Relaxed structures: Nb2W3C2N3

Biaxial strain was applied to Nb2W3C2N3 in the (0001) plane. Positive strain is tensile. Indices refer to the conventional cell of the ordered crystal (P-6m2). The atoms and the rest of the lattice relaxed, so that the only stress is the imposed one.

Nb2W3C2N3 (P-6m2), -2% biaxial strain in the (0001) plane, relaxed in r2SCAN (VASP):
{"group": "P-6m2", "cell": {"a": 2.873, "c": 14.449}, "sites": [["C", "2i", "2/3", "1/3", 0.2915], ["N", "1f", "2/3", "1/3", 0.5], ["N", "2i", "2/3", "1/3", 0.0965], ["Nb", "2g", 0, 0, 0.3988], ["W", "1a", 0, 0, 0], ["W", "2g", 0, 0, 0.1988]]}

Nb2W3C2N3 (P-6m2), -2% biaxial strain in the (0001) plane, relaxed in PBE (Quantum ESPRESSO):
{"group": "P-6m2", "cell": {"a": 2.882, "c": 14.47}, "sites": [["C", "2i", "2/3", "1/3", 0.2919], ["N", "1f", "2/3", "1/3", 0.5], ["N", "2i", "2/3", "1/3", 0.0968], ["Nb", "2g", 0, 0, 0.3988], ["W", "1a", 0, 0, 0], ["W", "2g", 0, 0, 0.1988]]}

Nb2W3C2N3 (P-6m2), -1% biaxial strain in the (0001) plane, relaxed in r2SCAN (VASP):
{"group": "P-6m2", "cell": {"a": 2.903, "c": 14.375}, "sites": [["C", "2i", "2/3", "1/3", 0.2913], ["N", "1f", "2/3", "1/3", 0.5], ["N", "2i", "2/3", "1/3", 0.0962], ["Nb", "2g", 0, 0, 0.3987], ["W", "1a", 0, 0, 0], ["W", "2g", 0, 0, 0.1986]]}

Nb2W3C2N3 (P-6m2), -1% biaxial strain in the (0001) plane, relaxed in PBE (Quantum ESPRESSO):
{"group": "P-6m2", "cell": {"a": 2.911, "c": 14.396}, "sites": [["C", "2i", "2/3", "1/3", 0.2917], ["N", "1f", "2/3", "1/3", 0.5], ["N", "2i", "2/3", "1/3", 0.0964], ["Nb", "2g", 0, 0, 0.3987], ["W", "1a", 0, 0, 0], ["W", "2g", 0, 0, 0.1986]]}

Nb2W3C2N3 (P-6m2), +1% biaxial strain in the (0001) plane, relaxed in r2SCAN (VASP):
{"group": "P-6m2", "cell": {"a": 2.961, "c": 14.252}, "sites": [["C", "2i", "2/3", "1/3", 0.2912], ["N", "1f", "2/3", "1/3", 0.5], ["N", "2i", "2/3", "1/3", 0.0958], ["Nb", "2g", 0, 0, 0.3986], ["W", "1a", 0, 0, 0], ["W", "2g", 0, 0, 0.1986]]}

Nb2W3C2N3 (P-6m2), +1% biaxial strain in the (0001) plane, relaxed in PBE (Quantum ESPRESSO):
{"group": "P-6m2", "cell": {"a": 2.97, "c": 14.269}, "sites": [["C", "2i", "2/3", "1/3", 0.2916], ["N", "1f", "2/3", "1/3", 0.5], ["N", "2i", "2/3", "1/3", 0.0961], ["Nb", "2g", 0, 0, 0.3986], ["W", "1a", 0, 0, 0], ["W", "2g", 0, 0, 0.1986]]}

Nb2W3C2N3 (P-6m2), +2% biaxial strain in the (0001) plane, relaxed in r2SCAN (VASP):
{"group": "P-6m2", "cell": {"a": 2.991, "c": 14.197}, "sites": [["C", "2i", "2/3", "1/3", 0.2912], ["N", "1f", "2/3", "1/3", 0.5], ["N", "2i", "2/3", "1/3", 0.0957], ["Nb", "2g", 0, 0, 0.3985], ["W", "1a", 0, 0, 0], ["W", "2g", 0, 0, 0.1985]]}

Nb2W3C2N3 (P-6m2), +2% biaxial strain in the (0001) plane, relaxed in PBE (Quantum ESPRESSO):
{"group": "P-6m2", "cell": {"a": 2.999, "c": 14.215}, "sites": [["C", "2i", "2/3", "1/3", 0.2916], ["N", "1f", "2/3", "1/3", 0.5], ["N", "2i", "2/3", "1/3", 0.096], ["Nb", "2g", 0, 0, 0.3985], ["W", "1a", 0, 0, 0], ["W", "2g", 0, 0, 0.1986]]}

Nb2W3C2N3 (P-6m2), +2% biaxial strain in the (0001) plane, other dimensions held, relaxed in r2SCAN (VASP):
{"group": "P-6m2", "cell": {"a": 2.991, "c": 14.31}, "sites": [["C", "2i", "2/3", "1/3", 0.2908], ["N", "1f", "2/3", "1/3", 0.5], ["N", "2i", "2/3", "1/3", 0.0956], ["Nb", "2g", 0, 0, 0.3985], ["W", "1a", 0, 0, 0], ["W", "2g", 0, 0, 0.1986]]}

Nb2W3C2N3 (P-6m2), +2% biaxial strain in the (0001) plane, other dimensions held, relaxed in PBE (Quantum ESPRESSO):
{"group": "P-6m2", "cell": {"a": 2.999, "c": 14.328}, "sites": [["C", "2i", "2/3", "1/3", 0.2913], ["N", "1f", "2/3", "1/3", 0.5], ["N", "2i", "2/3", "1/3", 0.0959], ["Nb", "2g", 0, 0, 0.3985], ["W", "1a", 0, 0, 0], ["W", "2g", 0, 0, 0.1986]]}
